Relaxed structures: W3MoSe6Te2

One point defect at a time was put into W3MoSe6Te2: W-on-Se antisite (site 1 of 3); Mo-on-Te antisite; W interstitial. The perfect cell has 36 atoms. Its lattice was held, and the atoms relaxed.

A neutral W-on-Se antisite (site 1 of 3) in W3MoSe6Te2 (P-6m2), 36-atom cell, spin-polarized, relaxed in rev-vdW-DF2 (VASP):
{"group": "P31m", "cell": {"a": 5.819, "c": 26.646}, "sites": [["Mo", "3c", 0, 0.3224, 0.0043], ["Se", "1a", 0, 0, 0.4362], ["Se", "1a", 0, 0, 0.5614], ["Se", "1a", 0, 0, 0.9388], ["Se", "2b", "1/3", "2/3", 0.0662], ["Se", "2b", "1/3", "2/3", 0.4363], ["Se", "2b", "1/3", "2/3", 0.5614], ["Se", "2b", "1/3", "2/3", 0.941], ["Se", "3c", 0, 0.3331, 0.6817], ["Se", "3c", 0, 0.3346, 0.316], ["Te", "3c", 0, 0.3303, 0.1821], ["Te", "3c", 0, 0.3338, 0.8154], ["W", "1a", 0, 0, 0.0665], ["W", "1a", 0, 0, 0.2543], ["W", "1a", 0, 0, 0.7439], ["W", "2b", "1/3", "2/3", 0.2535], ["W", "2b", "1/3", "2/3", 0.7437], ["W", "3c", 0, 0.3333, 0.4988]]}

A neutral Mo-on-Te antisite in W3MoSe6Te2 (P-6m2), 36-atom cell, spin-polarized, relaxed in rev-vdW-DF2 (VASP):
{"group": "P31m", "cell": {"a": 5.819, "c": 26.646}, "sites": [["Mo", "1a", 0, 0, 0.8157], ["Mo", "1a", 0, 0, 0.9986], ["Mo", "2b", "1/3", "2/3", 0.9976], ["Se", "1a", 0, 0, 0.3183], ["Se", "1a", 0, 0, 0.6775], ["Se", "2b", "1/3", "2/3", 0.3183], ["Se", "2b", "1/3", "2/3", 0.6857], ["Se", "3c", 0, 0.6654, 0.0601], ["Se", "3c", 0, 0.666, 0.5631], ["Se", "3c", 0, 0.6669, 0.438], ["Se", "3c", 0, 0.6704, 0.9356], ["Te", "1a", 0, 0, 0.1846], ["Te", "2b", "1/3", "2/3", 0.1846], ["Te", "2b", "1/3", "2/3", 0.8174], ["W", "1a", 0, 0, 0.5007], ["W", "2b", "1/3", "2/3", 0.5005], ["W", "3c", 0, 0.6668, 0.2561], ["W", "3c", 0, 0.6967, 0.7459]]}

A neutral W interstitial in W3MoSe6Te2 (P-6m2), 36-atom cell, relaxed in rev-vdW-DF2 (VASP) (doubtful: the cells may differ in a second way, such as a distortion that only some of them made, so their differences needn't come from the stated change):
37
Lattice="5.0397 2.9097 0 5.0397 -2.9097 0 0 0 -26.6457" pbc="T T T"
Se 4.79 -0.8 -25.245
Se 8.139 -0.819 -25.207
Se 6.448 2.071 -25.245
Te 4.929 -2.483 -22.279
Te 2.935 -0.118 -22.279
Te 6.611 0.063 -21.366
W 4.286 1.405 -20.564
W 4.941 -1.407 -19.632
W 2.009 -0.666 -19.632
W 7.692 -0.561 -19.019
Se 5.137 0.914 -18.297
Se 6.389 -2.127 -17.645
Se 3.357 -1.559 -17.645
Se 4.965 -0.91 -14.768
Se 8.322 -0.925 -14.791
Se 6.631 1.975 -14.768
W 6.643 -1.89 -13.121
W 4.949 1.022 -13.11
W 8.318 1.012 -13.121
Se 1.598 -0.921 -11.458
Se 4.956 -0.923 -11.458
Se 8.311 -0.919 -11.452
Se 3.191 -1.842 -8.507
Se 6.551 -1.842 -8.507
Se 4.871 1.067 -8.508
W 1.508 -0.871 -6.86
W 4.869 -0.871 -6.86
W 8.229 -0.872 -6.86
Te 3.186 -1.84 -4.962
Te 6.546 -1.84 -4.962
Te 4.866 1.07 -4.961
Se 1.428 -0.823 -1.887
Se 4.786 -0.825 -1.887
Se 8.137 -0.818 -1.893
Mo 6.47 -1.792 -0.231
Mo 4.768 1.127 -0.249
Mo 8.146 1.112 -0.231
